Computed properties of Sr4ZnCdAs4 (Cm)

Sr4ZnCdAs4 was derived from Ca2CdAs2 (Cmc21) by replacing 50% of the Cd by Zn in an ordered pattern, then replacing Ca by Sr.

Method
Structure relaxed by PBEsol in our DFT code. Also run on that structure: the hybrid HSE06 (our DFT code). Relaxed separately: the machine-learned potential PET-OMat-S.

Computing times, on virtual CPUs of a shared AMD EPYC server
Method | k-points | One run
PBEsol (our DFT code) | 6×4×6 | 1.9 min on 1 CPU
r2SCAN (GPAW) | 6×4×6 | not given
HSE06 (our DFT code) | 4×2×4 | 83 s on 2 CPUs
PBEsol0 (VASP) | 4×2×4 | not given
PET-OMat-S | n/a | under 1 s on 1 CPU
One run is the wall time to compute the 10-atom cell from scratch, at fixed geometry with those k-points, plus any analysis of its bands, orbitals and charges, which differs between methods.

Properties
Property | Method and value
Band gap (eV) | PBEsol gives 0.51, HSE06 gives 1.28
Formation energy (eV/atom) | PBEsol gives −0.965, PET-OMat-S gives −0.952
Volume per atom (Å³) | PBEsol gives 27.15, PET-OMat-S gives 28.70
Bulk modulus (GPa) | PBEsol gives 45, PET-OMat-S gives 40
Harmonic-mean electron mass (m_e) | PBEsol gives 0.096
Harmonic-mean hole mass (m_e) | PBEsol gives 0.22

In PBEsol the gap is direct; the valence edge is mainly As p. The hybrid PBEsol0 in the program VASP disagrees on the band gap, giving 1.78 eV. VdW-DF2 in the program VASP disagrees on the volume per atom, giving 30.76 Å³.

Stability
At 0 K, PBEsol finds no imaginary vibration at the zone centre.

Structure
The crystal is monoclinic (Cm). Its primitive cell in POSCAR format:
Sr4ZnCdAs4
1.0
4.3637 0 0
0 0.077 7.5388
2.1818 -8.2547 -0.0905
Sr As Zn Cd
4 4 1 1
Direct
0.0316 0.5081 0.9368
0.9641 0.0071 0.0718
0.2052 0.8414 0.5896
0.7949 0.3488 0.4102
0.1753 0.2472 0.6494
0.8331 0.7417 0.3338
0.4347 0.3099 0.1305
0.5608 0.7958 0.8785
0.4066 0.6583 0.1867
0.5937 0.1602 0.8126